Relaxed structures: Hf5Mo

In Hf5Mo, a fraction x of the Hf atoms was replaced by Nb. Every composition used one cell of 6 atoms with 5 of these sites, and the atoms and the lattice relaxed.

Hf5Mo (Cmmm), relaxed in r2SCAN+D3(BJ)-ATM:
{"group": "Cmmm", "cell": {"a": 4.902, "b": 15.235, "c": 3.357}, "sites": [["Hf", "2a", 0, 0, 0], ["Hf", "4i", 0, 0.3605, 0], ["Hf", "4j", 0, 0.1818, 0.5], ["Mo", "2c", 0, 0.5, 0.5]]}

Hf4NbMo (Cmmm), relaxed in PBEsol:
{"group": "Cmmm", "cell": {"a": 4.852, "b": 14.662, "c": 3.313}, "sites": [["Hf", "4i", 0, 0.3553, 0], ["Hf", "4j", 0, 0.1724, 0.5], ["Mo", "2c", 0, 0.5, 0.5], ["Nb", "2a", 0, 0, 0]]}

Hf4NbMo (Cmmm), relaxed in r2SCAN+D3(BJ)-ATM:
{"group": "Cmmm", "cell": {"a": 4.871, "b": 14.814, "c": 3.343}, "sites": [["Hf", "4i", 0, 0.3571, 0], ["Hf", "4j", 0, 0.1745, 0.5], ["Mo", "2c", 0, 0.5, 0.5], ["Nb", "2a", 0, 0, 0]]}

Hf4NbMo (Cmmm), relaxed in HSE06:
{"group": "Cmmm", "cell": {"a": 4.888, "b": 15.021, "c": 3.351}, "sites": [["Hf", "4i", 0, 0.3599, 0], ["Hf", "4j", 0, 0.1769, 0.5], ["Mo", "2c", 0, 0.5, 0.5], ["Nb", "2a", 0, 0, 0]]}

Hf2Nb3Mo (Cmmm), relaxed in PBEsol:
{"group": "Cmmm", "cell": {"a": 4.74, "b": 14.256, "c": 3.261}, "sites": [["Hf", "4j", 0, 0.1719, 0.5], ["Mo", "2c", 0, 0.5, 0.5], ["Nb", "2a", 0, 0, 0], ["Nb", "4i", 0, 0.352, 0]]}

Hf2Nb3Mo (Cmmm), relaxed in r2SCAN+D3(BJ)-ATM:
{"group": "Cmmm", "cell": {"a": 4.779, "b": 14.339, "c": 3.285}, "sites": [["Hf", "4j", 0, 0.1729, 0.5], ["Mo", "2c", 0, 0.5, 0.5], ["Nb", "2a", 0, 0, 0], ["Nb", "4i", 0, 0.3534, 0]]}

Hf2Nb3Mo (Cmmm), relaxed in HSE06:
{"group": "Cmmm", "cell": {"a": 4.815, "b": 14.385, "c": 3.282}, "sites": [["Hf", "4j", 0, 0.1739, 0.5], ["Mo", "2c", 0, 0.5, 0.5], ["Nb", "2a", 0, 0, 0], ["Nb", "4i", 0, 0.3569, 0]]}

HfNb4Mo (Amm2), relaxed in PBEsol:
{"group": "Amm2", "cell": {"a": 3.264, "b": 4.684, "c": 13.874}, "sites": [["Hf", "2b", 0.5, 0, 0.8312], ["Mo", "2b", 0.5, 0, 0.4987], ["Nb", "2a", 0, 0, 0.0054], ["Nb", "2a", 0, 0, 0.3412], ["Nb", "2a", 0, 0, 0.6539], ["Nb", "2b", 0.5, 0, 0.1696]]}

HfNb4Mo (Amm2), relaxed in r2SCAN+D3(BJ)-ATM:
{"group": "Amm2", "cell": {"a": 3.288, "b": 4.701, "c": 13.994}, "sites": [["Hf", "2b", 0.5, 0, 0.8301], ["Mo", "2b", 0.5, 0, 0.4986], ["Nb", "2a", 0, 0, 0.0052], ["Nb", "2a", 0, 0, 0.3427], ["Nb", "2a", 0, 0, 0.6528], ["Nb", "2b", 0.5, 0, 0.1707]]}

HfNb4Mo (Amm2), relaxed in HSE06:
{"group": "Amm2", "cell": {"a": 3.293, "b": 4.723, "c": 13.954}, "sites": [["Hf", "2b", 0.5, 0, 0.8291], ["Mo", "2b", 0.5, 0, 0.4987], ["Nb", "2a", 0, 0, 0.0057], ["Nb", "2a", 0, 0, 0.3452], ["Nb", "2a", 0, 0, 0.6503], ["Nb", "2b", 0.5, 0, 0.1711]]}

Nb5Mo (Cmmm), relaxed in r2SCAN+D3(BJ)-ATM:
{"group": "Cmmm", "cell": {"a": 4.605, "b": 13.928, "c": 3.255}, "sites": [["Mo", "2c", 0, 0.5, 0.5], ["Nb", "2a", 0, 0, 0], ["Nb", "4i", 0, 0.3386, 0], ["Nb", "4j", 0, 0.1676, 0.5]]}
